Triclinic C6H6Cl2N2O from first principles

This crystal was built from C6H6I2N2O (P-1) by replacing I by Cl.

HSE06+D3: hybrid DFT (VASP), gave the structure
r2SCAN+D3(BJ): meta-GGA DFT (our DFT code), relaxed for itself

Computing times, on virtual CPUs of a shared AMD EPYC server
Method | k-points | One run
HSE06+D3 (VASP) | 2×2×2 | not given
r2SCAN+D3(BJ) (our DFT code) | 3×3×3 | 80 s on 1 CPU
r2SCAN+D3(BJ)-ATM (our DFT code) | 3×3×3 | 30 s on 1 CPU
DD-RSH-CAM (VASP) | 2×2×2 | not given
One run is the wall time to compute the 34-atom cell from scratch, at fixed geometry with those k-points, plus any analysis of its bands, orbitals and charges, which differs between methods. One run of DD-RSH-CAM (VASP) leaves out the run for its permittivity. Semilocal runs correct the energies, forces and stresses of HSE06+D3 (VASP) for a coarse k-mesh, and a single run's time leaves them out.

The formation energy's elemental references include diamond-cubic C. HSE06+D3 (VASP): In tests on layered crystals, this functional mostly had a layer's own lattice within 1%, but put the layers 2 to 3% too far apart. The HSE06+D3 k-mesh is coarse, which can put its gap about 0.05 eV off.

The crystal is triclinic, P-1 (No. 2), with a = 7.455 Å, b = 7.545 Å, c = 7.602 Å, α = 79.0°, β = 69.3°, γ = 84.3°. Its sites are H 2i (0.139, 0.135, 0.877), 2i (0.363, 0.036, 0.580), 2i (0.027, 0.702, 0.702), 2i (0.238, 0.623, 0.392), 2i (0.575, 0.842, 0.052), 2i (0.276, 0.326, 0.058); C 2i (0.110, 0.166, 0.744), 2i (0.233, 0.114, 0.579), 2i (0.189, 0.163, 0.413), 2i (0.018, 0.260, 0.420), 2i (0.102, 0.694, 0.407), 2i (0.323, 0.100, 0.235); N 2i (0.052, 0.740, 0.253), 2i (0.328, 0.197, 0.068); O 2i (0.581, 0.042, 0.749); Cl 2i (0.210, 0.665, 0.011), 2i (0.615, 0.425, 0.269).

Property | HSE06+D3 | r2SCAN+D3(BJ)
Band gap (eV) | 4.31 | 3.20
Formation energy (eV/atom) | n/a | −0.243
Volume per atom (Å³) | 11.54 | 11.07

In HSE06+D3 the gap is indirect; the valence edge is mainly Cl p; the conduction edge is mainly C p and N p. The hybrid DD-RSH-CAM in the program VASP disagrees on the band gap, giving 5.90 eV. The machine-learned potential MACE-MPA-0+D3(BJ) has no result, as it relaxes the parent to another structure.

At 0 K, rVV10 in our DFT code finds no imaginary vibration at the zone centre.